Cubic ScPtCuGa from first principles

This crystal was modelled from ScPtCuIn (F-43m) by replacing In by Ga.

We optimised the atoms and lattice with plane-wave r2SCAN in our DFT code, keeping the symmetry. We then ran RPA@r2SCAN (VASP) on the result. For comparison we relaxed it with the hybrid HSE06 (our DFT code) and the machine-learned potential PET-OMat-S.

Computing times, on virtual CPUs of a shared Intel Xeon server
Method | k-points | One run
r2SCAN (our DFT code) | 9×9×9 | 78 s on 1 CPU
r2SCAN+SOC (our DFT code) | 9×9×9 | 1.9 min on 1 CPU
HSE06 (our DFT code) | 7×7×7 | 2.2 min on 2 CPUs
RPA@r2SCAN (VASP) | n/a | not given
PET-OMat-S | n/a | under 1 s on 1 CPU
One run is the wall time to compute the 4-atom cell from scratch, at fixed geometry with those k-points, plus any analysis of its bands, orbitals and charges, which differs between methods. The RPA's time for a cell covers about twenty starts of its program, on the primitive cell and several k-meshes, which count as one run.

A machine-learned potential finds that this structure, once disturbed, distorts and gains at least 10 meV per atom. The RPA's numerical error is about 5 meV per atom in a crystal with a clear gap and 15 in one without, or at times three times that, so it doesn't resolve smaller differences. The Fermi velocity is from interpolated bands, which at times puts it 10 to 20% too low. HSE06 tends to make a metal's bands too wide and its moments too large, so a GGA is often nearer to measurement. The density of states is a broadened average over interpolated bands, and can be 20% or more from the value at the Fermi level itself.

The crystal is cubic, F-43m (No. 216), with a = 6.266 Å. Its sites are Sc 4a (0, 0, 0); Cu 4d (1/4, 1/4, 3/4); Ga 4b (0, 0, 1/2); Pt 4c (1/4, 1/4, 1/4).

At 0 K, PET-OMat-S finds it unstable, with imaginary vibration in a supercell of 32 atoms (down to 32i cm⁻¹).

Property | r2SCAN | HSE06 | RPA@r2SCAN | PET-OMat-S
Formation energy (eV/atom) | −0.752 | −0.833 | −0.734 | −0.695
Volume per atom (Å³) | 15.37 | 15.56 | n/a | 15.78
Bulk modulus (GPa) | n/a | n/a | n/a | 127
Density of states at E_F (states/eV per atom) | 0.45 | 0.39 | n/a | n/a
Mean Fermi velocity (10⁵ m/s) | 5.9 | 7.3 | n/a | n/a

It has no band gap in r2SCAN, and the states at the Fermi level are mainly Sc d and Ga p. It has none in HSE06 either.